Relaxed structures: TlPbI3

The amount of Se in TlPbI3 was varied, by putting it in place of one I atom (site 1 of 2) in cells of 30, 20 and 10 atoms. In each cell the atoms and the lattice relaxed.

TlPbI3 (Cmcm), relaxed in PBEsol (VASP):
{"group": "Cmcm", "cell": {"a": 4.57, "b": 14.877, "c": 11.666}, "sites": [["I", "4c", 0, 0.0842, 0.75], ["I", "8f", 0, 0.3554, 0.5574], ["Pb", "4a", 0, 0, 0], ["Tl", "4c", 0, 0.2463, 0.25]]}

Se substituting for I (site 1 of 2) in TlPbI3 (Cmcm), 5.56% Se, relaxed in PBEsol (VASP):
{"group": "Amm2", "cell": {"a": 11.427, "b": 13.759, "c": 14.902}, "sites": [["I", "2b", 0.5, 0, 0.2911], ["I", "4c", 0.1882, 0, 0.6875], ["I", "4c", 0.3106, 0, 0.974], ["I", "4d", 0, 0.1601, 0.9155], ["I", "4e", 0.5, 0.1555, 0.7393], ["I", "8f", 0.1967, 0.1597, 0.1925], ["I", "8f", 0.3031, 0.1738, 0.4808], ["Pb", "4c", 0.2279, 0, 0.3419], ["Pb", "8f", 0.2512, 0.165, 0.8304], ["Se", "2a", 0, 0, 0.4089], ["Tl", "2a", 0, 0, 0.0876], ["Tl", "2b", 0.5, 0, 0.5601], ["Tl", "4d", 0, 0.1535, 0.5633], ["Tl", "4e", 0.5, 0.1579, 0.0973]]}

Se substituting for I (site 1 of 2) in TlPbI3 (Cmcm), 8.33% Se, spin-polarized, relaxed in PBEsol (VASP) (doubtful):
20
Lattice="-2.2522 7.4602 0 8.9856 -0.0072 0 -4.4928 0.0036 -11.4378" pbc="T T T"
Pb 4.49 0.097 -11.074
I -4.478 5.295 -10.73
I -0.047 5.268 -10.702
I -0.061 1.176 -8.578
Se 4.679 1.463 -8.578
Tl 2.373 3.462 -8.578
Tl -2.293 3.653 -8.578
I -0.047 5.268 -6.454
I 4.507 5.287 -6.427
Pb 4.49 0.097 -6.083
Pb -2.248 7.412 -5.622
I 2.265 2.181 -5.115
I -2.294 2.136 -5.043
I 2.212 6.266 -3.004
Tl -0.031 3.758 -2.893
Tl 4.462 3.755 -2.826
I -2.281 6.27 -2.715
I 2.199 2.133 -0.676
I 6.757 2.177 -0.604
Pb 2.245 7.408 -0.096

Se substituting for I (site 1 of 2) in TlPbI3 (Cmcm), 16.7% Se, relaxed in PBEsol (VASP):
10
Lattice="-4.4215 0 0 -2.2107 7.4541 0 0 0 -11.2609" pbc="T T T"
Pb -4.421 0.03 -11.031
I -4.421 5.231 -10.535
Se -4.421 1.356 -8.446
Tl -2.211 3.269 -8.446
I -4.421 5.231 -6.356
Pb -4.421 0.03 -5.86
I -2.211 2.172 -5.014
Tl -4.421 3.897 -2.815
I -2.211 6.427 -2.815
I -2.211 2.172 -0.616
